Relaxed structures: LuTlPI

The amount of S in a sheet of LuTlPI was varied, by putting it in place of one I atom in cells of 36 and 16 atoms. In each cell the atoms and the in-plane lattice relaxed.

A sheet of LuTlPI, relaxed in PBEsol (VASP):
4
Lattice="4.0117 0 0 -2.0058 3.4742 0 0 0 18.2191" pbc="T T F"
Tl 0 2.316 6.55
P 0 0 8.351
Lu 2.006 1.158 9.67
I 0 2.316 11.685

S substituting for I in a sheet of LuTlPI, 11.1% S, relaxed in PBEsol (VASP):
36
Lattice="11.944 0 0 -5.972 10.3438 0 0 0 18.2191" pbc="T T F"
Tl 0 2.299 6.49
Tl 4.02 2.252 6.532
Tl 7.924 2.252 6.532
Tl -1.969 5.803 6.532
Tl 1.969 5.803 6.532
Tl -3.922 9.185 6.532
Tl 3.922 9.185 6.532
Tl 5.972 5.747 6.551
Tl 0 9.195 6.604
P 2.022 3.466 8.263
P 9.922 3.466 8.263
P 5.972 10.307 8.263
P 3.968 0.008 8.407
P 7.976 0.008 8.407
P 5.972 3.438 8.36
P -3.973 6.901 8.36
P 0 6.88 8.407
P 3.973 6.901 8.36
Lu 1.871 1.219 9.733
Lu 5.972 1.151 9.735
Lu 10.073 1.219 9.733
Lu 0 4.459 9.733
Lu 3.971 4.591 9.68
Lu 7.973 4.591 9.68
Lu -1.992 8.045 9.735
Lu 1.992 8.045 9.735
Lu 5.972 8.057 9.68
S 0 2.299 11.159
I 3.946 2.31 11.719
I 7.998 2.31 11.719
I -1.983 5.711 11.719
I 1.983 5.711 11.719
I 5.972 5.747 11.699
I -4.008 9.219 11.719
I 4.008 9.219 11.719
I 0 9.195 11.763

S substituting for I in a sheet of LuTlPI, 25% S, spin-polarized, relaxed in PBEsol (VASP):
16
Lattice="8.0003 0 0 -4.0002 6.9285 0 0 0 18.2191" pbc="T T F"
Tl 0 2.309 6.522
Tl 4 2.235 6.635
Tl -1.935 5.811 6.635
Tl 1.935 5.811 6.635
P 2.017 3.474 8.307
P 5.983 3.474 8.307
P 4 6.909 8.307
P 4 0 8.466
Lu 4 4.619 9.67
Lu 1.889 1.219 9.77
Lu 6.111 1.219 9.77
Lu 0 4.491 9.77
S 0 2.309 11.157
I 4 2.321 11.692
I -2.01 5.768 11.692
I 2.01 5.768 11.692
